Computed properties of Mg2PbSe2Te (Cmc21)

This crystal was built from Mg2CdSe2Te (Cmc21) by replacing Cd by Pb.

Structure relaxed by HSE06 in the program VASP. Relaxed separately: r2SCAN (VASP) and the machine-learned potential PET-MAD-S 1.6.

Computing times, on virtual CPUs of a shared Intel Xeon server
Method | k-points | One run
HSE06 (VASP) | 3×3×3 | 9.2 min on 8 CPUs
r2SCAN (VASP) | 4×4×3 | 5.1 min on 2 CPUs
LAK (VASP) | 4×4×3 | 13 min on 1 CPU
LMBJ (VASP) | 4×4×3 | 5.7 min on 1 CPU
PBE0 (VASP) | 2×2×2 | 2.6 min on 4 CPUs
PET-MAD-S 1.6 | n/a | under 1 s on 1 CPU
One run is the wall time to compute the 12-atom cell from scratch, at fixed geometry with those k-points, plus any analysis of its bands, orbitals and charges, which differs between methods. Semilocal runs correct the energies, forces and stresses of HSE06 (VASP) for a coarse k-mesh, and a single run's time leaves them out.

Spin-orbit coupling is left out of the properties listed below, though the crystal holds Pb and Te. The HSE06 k-mesh is coarse, which can put its gap about 0.05 eV off.

The crystal is orthorhombic (Cmc21). Its primitive cell in extended XYZ format, in Å:
12
Lattice="7.1775 -3.9108 0 7.1775 3.9108 0 0 0 6.7802" pbc="T T T"
Mg 2.588 -1.203 0.02
Mg 11.767 1.203 3.41
Mg 11.767 -1.203 0.02
Mg 2.588 1.203 3.41
Se 2.71 -1.203 4.251
Se 11.645 1.203 0.861
Se 11.645 -1.203 4.251
Se 2.71 1.203 0.861
Pb 7.178 1.489 3.813
Pb 7.178 -1.489 0.423
Te 7.178 1.672 0.662
Te 7.178 -1.672 4.052

Mg has 3 Se at 2.55 and 1 Te at 2.86 Å.

Property | HSE06 | r2SCAN | PET-MAD-S 1.6
Band gap (eV) | 2.33 | 2.02 | n/a
Formation energy (eV/atom) | −1.002 | −1.050 | −1.050
Volume per atom (Å³) | 31.72 | 31.60 | 31.54
Bulk modulus (GPa) | n/a | n/a | 31
Harmonic-mean electron mass (m_e) | 0.425 | n/a | n/a
Harmonic-mean hole mass (m_e) | 0.90 | 1.25 | n/a

In HSE06 the gap is indirect. PBEsol in the program VASP disagrees on the harmonic-mean electron mass, giving 0.276 m_e. PBE0 typically makes a semiconductor's gap 0.5 eV too wide. The hybrid PBE0 in the program VASP disagrees on the band gap, giving 3.08 eV.

At 0 K, PET-MAD-S 1.6 finds no imaginary vibration in a supercell of 24 atoms.